Relaxed structures: SnSTe

In SnSTe, a fraction x of the S atoms was replaced by Se. Every composition used one cell of 12 atoms with 4 of these sites, and the atoms and the lattice relaxed.

SnSTe (P21/m), relaxed in rVV10 (our DFT code):
{"group": "P2_1/m", "cell": {"a": 6.38, "b": 4.07, "c": 7.274, "beta": 104.62}, "sites": [["S", "2e", 0.2399, 0.75, 0.9707], ["Sn", "2e", 0.014, 0.25, 0.7878], ["Te", "2e", 0.3303, 0.25, 0.4864]]}

SnSTe (P21/m), relaxed in LDA (SIESTA) (doubtful: it relaxed to a cell whose proportions differ from the given one's by over 8%):
{"group": "P2_1/m", "cell": {"a": 6.451, "b": 3.813, "c": 6.865, "beta": 110.8}, "sites": [["S", "2e", 0.2462, 0.75, 0.0074], ["Sn", "2e", 0.009, 0.25, 0.772], ["Te", "2e", 0.3137, 0.25, 0.5326]]}

Sn4SeS3Te4 (Cm), relaxed in rVV10 (our DFT code):
{"group": "Cm", "cell": {"a": 12.666, "b": 8.199, "c": 8.505, "beta": 123.12}, "sites": [["S", "2a", 0.2625, 0, 0.0396], ["S", "4b", 0.4863, 0.2497, 0.9622], ["Se", "2a", 0.2754, 0.5, 0.0353], ["Sn", "2a", 0.0107, 0.5, 0.7856], ["Sn", "2a", 0.0122, 0, 0.7875], ["Sn", "4b", 0.2361, 0.2472, 0.214], ["Te", "2a", 0.1979, 0.5, 0.4784], ["Te", "2a", 0.1988, 0, 0.4794], ["Te", "4b", 0.0488, 0.2506, 0.5209]]}

Sn4SeS3Te4 (Cm), relaxed in LDA (SIESTA) (doubtful: it relaxed to a cell whose proportions differ from the given one's by over 8%):
{"group": "Cm", "cell": {"a": 12.836, "b": 7.675, "c": 7.626, "beta": 121.76}, "sites": [["S", "2a", 0.2443, 0, 0.9946], ["S", "4b", 0.0038, 0.2507, 0.0063], ["Se", "2a", 0.2559, 0.5, 0.9895], ["Sn", "2a", 0.0051, 0, 0.7742], ["Sn", "2a", 0.0058, 0.5, 0.772], ["Sn", "4b", 0.2427, 0.2465, 0.2283], ["Te", "2a", 0.23, 0.5, 0.5256], ["Te", "2a", 0.2334, 0, 0.5319], ["Te", "4b", 0.0162, 0.25, 0.4716]]}

Sn2SeSTe2 (Pm), relaxed in r2SCAN+rVV10 (our DFT code):
{"group": "Pm", "cell": {"a": 6.245, "b": 4.058, "c": 7.019, "beta": 103.26}, "sites": [["S", "1a", 0.7686, 0, 0.0449], ["Se", "1b", 0.2517, 0.5, 0.9566], ["Sn", "1a", 0.9961, 0, 0.7755], ["Sn", "1b", 0.9941, 0.5, 0.224], ["Te", "1a", 0.319, 0, 0.475], ["Te", "1b", 0.6705, 0.5, 0.524]]}

Sn2SeSTe2 (Pm), relaxed in rVV10 (our DFT code):
{"group": "Pm", "cell": {"a": 6.265, "b": 4.13, "c": 7.376, "beta": 101.83}, "sites": [["S", "1a", 0.7603, 0, 0.0475], ["Se", "1b", 0.2618, 0.5, 0.9535], ["Sn", "1a", 0.0027, 0, 0.7847], ["Sn", "1b", 0.9866, 0.5, 0.2149], ["Te", "1a", 0.3232, 0, 0.4706], ["Te", "1b", 0.6654, 0.5, 0.5289]]}

Sn2SeSTe2 (Pm), relaxed in LDA (SIESTA) (doubtful: this method may have relaxed the cell to another structure than the given one):
{"group": "Pm", "cell": {"a": 6.377, "b": 3.867, "c": 6.961, "beta": 109.83}, "sites": [["S", "1a", 0.7485, 0, 0.9949], ["Se", "1b", 0.2709, 0.5, 0.0088], ["Sn", "1a", 0.0062, 0, 0.7717], ["Sn", "1b", 0.984, 0.5, 0.2256], ["Te", "1a", 0.3077, 0, 0.5233], ["Te", "1b", 0.6827, 0.5, 0.4756]]}

Sn4Se3STe4 (Cm), relaxed in rVV10 (our DFT code):
{"group": "Cm", "cell": {"a": 12.45, "b": 8.314, "c": 8.755, "beta": 123.59}, "sites": [["S", "2a", 0.2297, 0, 0.9445], ["Se", "2a", 0.2161, 0.5, 0.9468], ["Se", "4b", 0.0323, 0.2492, 0.0537], ["Sn", "2a", 0.4844, 0, 0.2161], ["Sn", "2a", 0.4859, 0.5, 0.2189], ["Sn", "4b", 0.2621, 0.2465, 0.7825], ["Te", "2a", 0.3051, 0, 0.5345], ["Te", "2a", 0.3062, 0.5, 0.5354], ["Te", "4b", 0.4418, 0.251, 0.4657]]}

SnSeTe (P21/m), relaxed in r2SCAN+rVV10 (our DFT code):
{"group": "P2_1/m", "cell": {"a": 6.225, "b": 4.104, "c": 7.085, "beta": 102.38}, "sites": [["Se", "2e", 0.2501, 0.75, 0.9498], ["Sn", "2e", 0.0022, 0.75, 0.2279], ["Te", "2e", 0.3245, 0.25, 0.4701]]}

SnSeTe (P21/m), relaxed in rVV10 (our DFT code):
{"group": "P2_1/m", "cell": {"a": 6.189, "b": 4.184, "c": 7.47, "beta": 100.18}, "sites": [["Se", "2e", 0.2611, 0.75, 0.942], ["Sn", "2e", 0.0034, 0.25, 0.7806], ["Te", "2e", 0.3292, 0.25, 0.4629]]}

SnSeTe (P21/m), relaxed in LDA (SIESTA):
{"group": "P2_1/m", "cell": {"a": 6.075, "b": 4.106, "c": 6.958, "beta": 105.0}, "sites": [["Se", "2e", 0.2753, 0.75, 0.9757], ["Sn", "2e", 0.0158, 0.25, 0.775], ["Te", "2e", 0.3127, 0.25, 0.4774]]}
